Monoclinic NbGaBi from first principles

The starting structure is that of VSn2 (Fddd), with Sn replaced by equal parts of Ga and Bi and V replaced by Nb in one ordered arrangement.

The geometry is from PBE (VASP, 450 eV cutoff) under symmetry constraints. Single-point runs followed with SCAN (VASP). Values from the machine-learned potential PET-OMat-S follow a separate relaxation.

Computing times, on virtual CPUs of a shared server
Method | k-points | One run
PBE (VASP) | 6×6×3 | 2.9 min on 6 CPUs
SCAN (VASP) | 6×6×3 | 5 min on 6 CPUs
PET-OMat-S | n/a | under 1 s on 1 CPU
One run is the wall time to compute the 12-atom cell from scratch, at fixed geometry with those k-points, plus any analysis of its bands, orbitals and charges, which differs between methods.

The density of states is a broadened average over interpolated bands, and can be 20% or more from the value at the Fermi level itself.

The crystal is monoclinic (Cc). Its primitive cell in extended XYZ format, in Å:
12
Lattice="2.8235 -4.9336 0.0367 2.8235 4.9336 0.0367 -2.6994 0 9.4769" pbc="T T T"
Ga 0.718 0.402 4.687
Ga -0.632 -0.402 9.426
Ga 0.831 3.708 6.479
Ga 2.181 -3.708 1.74
Nb 0.779 -1.165 7.114
Nb 0.793 -1.189 2.276
Nb -0.557 1.189 7.014
Nb 2.129 1.165 2.375
Bi 0.743 -2.913 4.738
Bi -0.607 2.913 9.476
Bi 3.567 -1.263 3.339
Bi 2.217 1.263 8.078

Property | PBE | PET-OMat-S | SCAN
Formation energy (eV/atom) | 0.001 | 0.011 | n/a
Volume per atom (Å³) | 22.08 | 22.10 | n/a
Bulk modulus (GPa) | n/a | 87 | n/a
Density of states within 0.4 eV of E_F (states/eV per atom) | 0.58 | n/a | 0.53

It has no band gap in PBE.

At 0 K, PET-OMat-S finds no imaginary vibration in a supercell of 48 atoms.